Relaxed structures: PdAuAgIn

One point defect at a time was put into PdAuAgIn: In vacancy; Au-on-In antisite. The perfect cell has 32 atoms. Its lattice was held, and the atoms relaxed.

PdAuAgIn (P42/mmc), relaxed in PBEsol:
{"group": "P4_2/mmc", "cell": {"a": 4.121, "c": 7.992}, "sites": [["Ag", "2f", 0.5, 0.5, 0.25], ["Au", "2d", 0, 0.5, 0.5], ["In", "2c", 0, 0.5, 0], ["Pd", "2e", 0, 0, 0.25]]}

A neutral In vacancy in PdAuAgIn (P42/mmc), 32-atom cell, relaxed in r2SCAN:
{"group": "Immm", "cell": {"a": 8.297, "b": 8.297, "c": 16.2}, "sites": [["Ag", "8l", 0, 0.2311, 0.1175], ["Ag", "8l", 0, 0.2474, 0.3742], ["Au", "4i", 0, 0, 0.2487], ["Au", "4j", 0, 0.5, 0.2416], ["Au", "8n", 0.2492, 0.2389, 0], ["In", "2b", 0, 0.5, 0.5], ["In", "2c", 0, 0, 0.5], ["In", "2d", 0, 0.5, 0], ["In", "8k", 0.25, 0.25, 0.25], ["Pd", "8m", 0.238, 0.5, 0.3704], ["Pd", "8m", 0.2495, 0.5, 0.1217]]}

A neutral In vacancy in PdAuAgIn (P42/mmc), 32-atom cell, relaxed in PBEsol:
{"group": "Immm", "cell": {"a": 8.242, "b": 8.242, "c": 15.984}, "sites": [["Ag", "8l", 0, 0.2328, 0.1183], ["Ag", "8l", 0, 0.2482, 0.3744], ["Au", "4i", 0, 0, 0.2492], ["Au", "4j", 0, 0.5, 0.2423], ["Au", "8n", 0.2485, 0.2392, 0], ["In", "2b", 0, 0.5, 0.5], ["In", "2c", 0, 0, 0.5], ["In", "2d", 0, 0.5, 0], ["In", "8k", 0.25, 0.25, 0.25], ["Pd", "8m", 0.24, 0.5, 0.371], ["Pd", "8m", 0.2497, 0.5, 0.1218]]}

A neutral Au-on-In antisite in PdAuAgIn (P42/mmc), 32-atom cell, relaxed in r2SCAN:
{"group": "Immm", "cell": {"a": 8.297, "b": 8.297, "c": 16.2}, "sites": [["Ag", "8l", 0, 0.2448, 0.1233], ["Ag", "8l", 0, 0.2493, 0.3748], ["Au", "2a", 0, 0, 0], ["Au", "4i", 0, 0, 0.25], ["Au", "4j", 0, 0.5, 0.2476], ["Au", "8n", 0.2495, 0.2532, 0.5], ["In", "2b", 0, 0.5, 0.5], ["In", "2c", 0, 0, 0.5], ["In", "2d", 0, 0.5, 0], ["In", "8k", 0.25, 0.25, 0.25], ["Pd", "8m", 0.2456, 0.5, 0.373], ["Pd", "8m", 0.2492, 0.5, 0.124]]}

A neutral Au-on-In antisite in PdAuAgIn (P42/mmc), 32-atom cell, relaxed in PBEsol:
{"group": "Immm", "cell": {"a": 8.242, "b": 8.242, "c": 15.984}, "sites": [["Ag", "8l", 0, 0.2453, 0.1236], ["Ag", "8l", 0, 0.2497, 0.3749], ["Au", "2a", 0, 0, 0], ["Au", "4i", 0, 0, 0.2502], ["Au", "4j", 0, 0.5, 0.248], ["Au", "8n", 0.2498, 0.2467, 0], ["In", "2b", 0, 0.5, 0.5], ["In", "2c", 0, 0, 0.5], ["In", "2d", 0, 0.5, 0], ["In", "8k", 0.25, 0.25, 0.25], ["Pd", "8m", 0.2469, 0.5, 0.3735], ["Pd", "8m", 0.2494, 0.5, 0.1241]]}
